Relaxed structures: HgAgBrI

Hydrostatic pressure was applied to HgAgBrI. The atoms and the lattice relaxed at each pressure.

HgAgBrI (P3m1), unstable to distortion according to a learned potential, relaxed in PBE+D3(BJ) (VASP) (doubtful):
{"group": "P3m1", "cell": {"a": 4.174, "c": 23.531}, "sites": [["Ag", "1a", 0, 0, 0.4559], ["Ag", "1b", "1/3", "2/3", 0.0514], ["Ag", "1c", "2/3", "1/3", 0.7051], ["Br", "1a", 0, 0, 0.3116], ["Br", "1b", "1/3", "2/3", 0.1949], ["Br", "1b", "1/3", "2/3", 0.516], ["Hg", "1a", 0, 0, 0.1262], ["Hg", "1a", 0, 0, 0.7791], ["Hg", "1b", "1/3", "2/3", 0.3801], ["I", "1a", 0, 0, 0.6389], ["I", "1a", 0, 0, 0.9828], ["I", "1c", "2/3", "1/3", 0.8579]]}

HgAgBrI (P3m1), at 1.5 GPa, relaxed in PBE+D3(BJ) (VASP):
{"group": "P3m1", "cell": {"a": 4.059, "c": 23.389}, "sites": [["Ag", "1a", 0, 0, 0.456], ["Ag", "1b", "1/3", "2/3", 0.0514], ["Ag", "1c", "2/3", "1/3", 0.7049], ["Br", "1a", 0, 0, 0.3089], ["Br", "1b", "1/3", "2/3", 0.1982], ["Br", "1b", "1/3", "2/3", 0.519], ["Hg", "1a", 0, 0, 0.1268], ["Hg", "1a", 0, 0, 0.779], ["Hg", "1b", "1/3", "2/3", 0.38], ["I", "1a", 0, 0, 0.6362], ["I", "1a", 0, 0, 0.9797], ["I", "1c", "2/3", "1/3", 0.8599]]}

HgAgBrI (P3m1), at 3 GPa, relaxed in PBE+D3(BJ) (VASP):
{"group": "P3m1", "cell": {"a": 3.968, "c": 23.397}, "sites": [["Ag", "1a", 0, 0, 0.456], ["Ag", "1b", "1/3", "2/3", 0.0515], ["Ag", "1c", "2/3", "1/3", 0.7049], ["Br", "1a", 0, 0, 0.3074], ["Br", "1b", "1/3", "2/3", 0.1999], ["Br", "1b", "1/3", "2/3", 0.5208], ["Hg", "1a", 0, 0, 0.1271], ["Hg", "1a", 0, 0, 0.7791], ["Hg", "1b", "1/3", "2/3", 0.3799], ["I", "1a", 0, 0, 0.6344], ["I", "1a", 0, 0, 0.9777], ["I", "1c", "2/3", "1/3", 0.8612]]}

HgAgBrI (P3m1), at 6 GPa, relaxed in PBE+D3(BJ) (VASP) (doubtful):
{"group": "P3m1", "cell": {"a": 3.821, "c": 23.572}, "sites": [["Ag", "1a", 0, 0, 0.4557], ["Ag", "1b", "1/3", "2/3", 0.0518], ["Ag", "1c", "2/3", "1/3", 0.7049], ["Br", "1a", 0, 0, 0.3055], ["Br", "1b", "1/3", "2/3", 0.2022], ["Br", "1b", "1/3", "2/3", 0.5229], ["Hg", "1a", 0, 0, 0.1277], ["Hg", "1a", 0, 0, 0.7796], ["Hg", "1b", "1/3", "2/3", 0.3795], ["I", "1a", 0, 0, 0.6317], ["I", "1a", 0, 0, 0.9753], ["I", "1c", "2/3", "1/3", 0.8632]]}
